Relaxed structures: CaFe2HfO6

Hydrostatic pressure was applied to CaFe2HfO6. The atoms and the lattice relaxed at each pressure.

CaFe2HfO6 (R32), at 1.5 GPa, spin-polarized, relaxed in PBEsol (VASP):
{"group": "R32", "cell": {"a": 5.317, "c": 12.348}, "sites": [["Ca", "3a", 0, 0, 0], ["Fe", "6c", 0, 0, 0.252], ["Hf", "3b", 0, 0, 0.5], ["O", "9d", 0, 0.4225, 0], ["O", "9e", 0, 0.6213, 0.5]]}

CaFe2HfO6 (R32), at 3 GPa, spin-polarized, relaxed in PBEsol (VASP):
{"group": "R32", "cell": {"a": 5.307, "c": 12.283}, "sites": [["Ca", "3a", 0, 0, 0], ["Fe", "6c", 0, 0, 0.2519], ["Hf", "3b", 0, 0, 0.5], ["O", "9d", 0, 0.4222, 0], ["O", "9e", 0, 0.6207, 0.5]]}

CaFe2HfO6 (R32), at 6 GPa, spin-polarized, relaxed in PBEsol (VASP):
{"group": "R32", "cell": {"a": 5.253, "c": 11.848}, "sites": [["Ca", "3a", 0, 0, 0], ["Fe", "6c", 0, 0, 0.2508], ["Hf", "3b", 0, 0, 0.5], ["O", "9d", 0, 0.414, 0], ["O", "9e", 0, 0.6146, 0.5]]}
